Relaxed structures: RuO2

In RuO2, one Ru atom in 8 was replaced by V or Ag. All runs used one cell of 24 atoms, in which the atoms and the lattice relaxed.

RuO2 (Pa-3), relaxed in SOGGA (VASP):
{"group": "Pa-3", "cell": {"a": 4.806}, "sites": [["O", "8c", 0.1489, 0.1489, 0.1489], ["Ru", "4b", 0, 0, 0.5]]}

RuO2 (Pa-3), relaxed in AM05 (SIESTA):
{"group": "Pa-3", "cell": {"a": 4.825}, "sites": [["O", "8c", 0.1483, 0.1483, 0.1483], ["Ru", "4b", 0, 0, 0.5]]}

V substituting for Ru in RuO2 (Pa-3), 1 in 8, relaxed in r2SCAN (our DFT code):
{"group": "R-3", "cell": {"a": 6.816, "c": 16.776}, "sites": [["O", "6c", 0, 0, 0.1758], ["O", "6c", 0, 0, 0.3244], ["O", "18f", 0.0318, 0.7723, 0.9425], ["O", "18f", 0.0345, 0.7676, 0.4415], ["Ru", "3b", 0, 0, 0.5], ["Ru", "9d", 0, 0.5, 0.5], ["Ru", "9e", 0, 0.5, 0], ["V", "3a", 0, 0, 0]]}

V substituting for Ru in RuO2 (Pa-3), 1 in 8, relaxed in PBEsol (our DFT code):
{"group": "R-3", "cell": {"a": 6.79, "c": 16.681}, "sites": [["O", "6c", 0, 0, 0.1755], ["O", "6c", 0, 0, 0.3244], ["O", "18f", 0.0318, 0.771, 0.9425], ["O", "18f", 0.0338, 0.7671, 0.4415], ["Ru", "3b", 0, 0, 0.5], ["Ru", "9d", 0, 0.5, 0.5], ["Ru", "9e", 0, 0.5, 0], ["V", "3a", 0, 0, 0]]}

V substituting for Ru in RuO2 (Pa-3), 1 in 8, relaxed in SOGGA (VASP):
{"group": "R-3", "cell": {"a": 6.778, "c": 16.646}, "sites": [["O", "6c", 0, 0, 0.1755], ["O", "6c", 0, 0, 0.3243], ["O", "18f", 0.0316, 0.7706, 0.9424], ["O", "18f", 0.0336, 0.7669, 0.4414], ["Ru", "3b", 0, 0, 0.5], ["Ru", "9d", 0, 0.5, 0.5], ["Ru", "9e", 0, 0.5, 0], ["V", "3a", 0, 0, 0]]}

V substituting for Ru in RuO2 (Pa-3), 1 in 8, relaxed in HSE06 (our DFT code):
{"group": "R-3", "cell": {"a": 6.766, "c": 16.672}, "sites": [["O", "6c", 0, 0, 0.1768], ["O", "6c", 0, 0, 0.3237], ["O", "18f", 0.0298, 0.7729, 0.9424], ["O", "18f", 0.0334, 0.7672, 0.4411], ["Ru", "3b", 0, 0, 0.5], ["Ru", "9d", 0, 0.5, 0.5], ["Ru", "9e", 0, 0.5, 0], ["V", "3a", 0, 0, 0]]}

V substituting for Ru in RuO2 (Pa-3), 1 in 8, relaxed in AM05 (SIESTA):
{"group": "R-3", "cell": {"a": 6.802, "c": 16.713}, "sites": [["O", "6c", 0, 0, 0.1759], ["O", "6c", 0, 0, 0.324], ["O", "18f", 0.0309, 0.7707, 0.9424], ["O", "18f", 0.0329, 0.7666, 0.4414], ["Ru", "3b", 0, 0, 0.5], ["Ru", "9d", 0, 0.5, 0.5], ["Ru", "9e", 0, 0.5, 0], ["V", "3a", 0, 0, 0]]}

Ag substituting for Ru in RuO2 (Pa-3), 1 in 8, relaxed in r2SCAN (our DFT code):
{"group": "R-3", "cell": {"a": 6.955, "c": 16.656}, "sites": [["Ag", "3a", 0, 0, 0], ["O", "6c", 0, 0, 0.1727], ["O", "6c", 0, 0, 0.3265], ["O", "18f", 0.0221, 0.2617, 0.4414], ["O", "18f", 0.0392, 0.4122, 0.6042], ["Ru", "3b", 0, 0, 0.5], ["Ru", "9d", 0, 0.5, 0.5], ["Ru", "9e", 0, 0.5, 0]]}

Ag substituting for Ru in RuO2 (Pa-3), 1 in 8, relaxed in PBEsol (our DFT code):
{"group": "R-3", "cell": {"a": 6.916, "c": 16.614}, "sites": [["Ag", "3a", 0, 0, 0], ["O", "6c", 0, 0, 0.1732], ["O", "6c", 0, 0, 0.3263], ["O", "18f", 0.0221, 0.2616, 0.4414], ["O", "18f", 0.0385, 0.2922, 0.9377], ["Ru", "3b", 0, 0, 0.5], ["Ru", "9d", 0, 0.5, 0.5], ["Ru", "9e", 0, 0.5, 0]]}

Ag substituting for Ru in RuO2 (Pa-3), 1 in 8, relaxed in SOGGA (VASP):
{"group": "R-3", "cell": {"a": 6.896, "c": 16.581}, "sites": [["Ag", "3a", 0, 0, 0], ["O", "6c", 0, 0, 0.1734], ["O", "6c", 0, 0, 0.3261], ["O", "18f", 0.022, 0.2615, 0.4414], ["O", "18f", 0.0381, 0.2914, 0.9378], ["Ru", "3b", 0, 0, 0.5], ["Ru", "9d", 0, 0.5, 0.5], ["Ru", "9e", 0, 0.5, 0]]}

Ag substituting for Ru in RuO2 (Pa-3), 1 in 8, relaxed in HSE06 (our DFT code):
{"group": "R-3", "cell": {"a": 6.92, "c": 16.536}, "sites": [["Ag", "3a", 0, 0, 0], ["O", "6c", 0, 0, 0.1732], ["O", "6c", 0, 0, 0.3256], ["O", "18f", 0.0219, 0.2601, 0.4408], ["O", "18f", 0.0362, 0.4113, 0.6026], ["Ru", "3b", 0, 0, 0.5], ["Ru", "9d", 0, 0.5, 0.5], ["Ru", "9e", 0, 0.5, 0]]}

Ag substituting for Ru in RuO2 (Pa-3), 1 in 8, relaxed in AM05 (SIESTA):
{"group": "R-3", "cell": {"a": 6.93, "c": 16.656}, "sites": [["Ag", "3a", 0, 0, 0], ["O", "6c", 0, 0, 0.1735], ["O", "6c", 0, 0, 0.3259], ["O", "18f", 0.0205, 0.261, 0.4412], ["O", "18f", 0.0366, 0.2922, 0.9372], ["Ru", "3b", 0, 0, 0.5], ["Ru", "9d", 0, 0.5, 0.5], ["Ru", "9e", 0, 0.5, 0]]}
